Relaxed structures: WMoSeTe3

In WMoSeTe3, one W atom in 6 (next to 6 Te) was replaced by V or Nb. All runs used one cell of 36 atoms, in which the atoms and the lattice relaxed.

WMoSeTe3 (P-6m2), relaxed in rev-vdW-DF2 (VASP):
{"group": "P-6m2", "cell": {"a": 3.473, "c": 27.726}, "sites": [["Mo", "2i", "2/3", "1/3", 0.2436], ["Se", "2i", "2/3", "1/3", 0.0588], ["Te", "2g", 0, 0, 0.1773], ["Te", "2g", 0, 0, 0.3099], ["Te", "2i", "2/3", "1/3", 0.4333], ["W", "1a", 0, 0, 0], ["W", "1b", 0, 0, 0.5]]}

V substituting for W (next to 6 Te) in WMoSeTe3 (P-6m2), 1 in 6, spin-polarized, relaxed in rev-vdW-DF2 (VASP):
{"group": "P-62m", "cell": {"a": 6.023, "c": 27.573}, "sites": [["Mo", "6i", 0, 0.3338, 0.2448], ["Se", "6i", 0, 0.3333, 0.059], ["Te", "2e", 0, 0, 0.1782], ["Te", "2e", 0, 0, 0.3112], ["Te", "4h", "1/3", "2/3", 0.1781], ["Te", "4h", "1/3", "2/3", 0.3115], ["Te", "6i", 0, 0.3278, 0.4341], ["V", "1b", 0, 0, 0.5], ["W", "1a", 0, 0, 0], ["W", "2c", "1/3", "2/3", 0], ["W", "2d", "1/3", "2/3", 0.5]]}

V substituting for W (next to 6 Te) in WMoSeTe3 (P-6m2), 1 in 6, spin-polarized, relaxed in r2SCAN+rVV10 (VASP):
{"group": "P-62m", "cell": {"a": 6.036, "c": 27.852}, "sites": [["Mo", "6i", 0, 0.3337, 0.2442], ["Se", "6i", 0, 0.3333, 0.0578], ["Te", "2e", 0, 0, 0.1789], ["Te", "2e", 0, 0, 0.3094], ["Te", "4h", "1/3", "2/3", 0.1789], ["Te", "4h", "1/3", "2/3", 0.3096], ["Te", "6i", 0, 0.3285, 0.4353], ["V", "1b", 0, 0, 0.5], ["W", "1a", 0, 0, 0], ["W", "2c", "1/3", "2/3", 0], ["W", "2d", "1/3", "2/3", 0.5]]}

Nb substituting for W (next to 6 Te) in WMoSeTe3 (P-6m2), 1 in 6, relaxed in rev-vdW-DF2 (VASP):
{"group": "P-62m", "cell": {"a": 6.033, "c": 27.657}, "sites": [["Mo", "6i", 0, 0.333, 0.2438], ["Nb", "1b", 0, 0, 0.5], ["Se", "6i", 0, 0.3333, 0.0588], ["Te", "2e", 0, 0, 0.1775], ["Te", "2e", 0, 0, 0.3104], ["Te", "4h", "1/3", "2/3", 0.1776], ["Te", "4h", "1/3", "2/3", 0.3102], ["Te", "6i", 0, 0.3378, 0.4325], ["W", "1a", 0, 0, 0], ["W", "2c", "1/3", "2/3", 0], ["W", "2d", "1/3", "2/3", 0.5]]}

Nb substituting for W (next to 6 Te) in WMoSeTe3 (P-6m2), 1 in 6, relaxed in r2SCAN+rVV10 (VASP):
{"group": "P-62m", "cell": {"a": 6.047, "c": 27.913}, "sites": [["Mo", "6i", 0, 0.333, 0.2434], ["Nb", "1b", 0, 0, 0.5], ["Se", "6i", 0, 0.3333, 0.0576], ["Te", "2e", 0, 0, 0.1783], ["Te", "2e", 0, 0, 0.3087], ["Te", "4h", "1/3", "2/3", 0.1784], ["Te", "4h", "1/3", "2/3", 0.3085], ["Te", "6i", 0, 0.3384, 0.4338], ["W", "1a", 0, 0, 0], ["W", "2c", "1/3", "2/3", 0], ["W", "2d", "1/3", "2/3", 0.5]]}
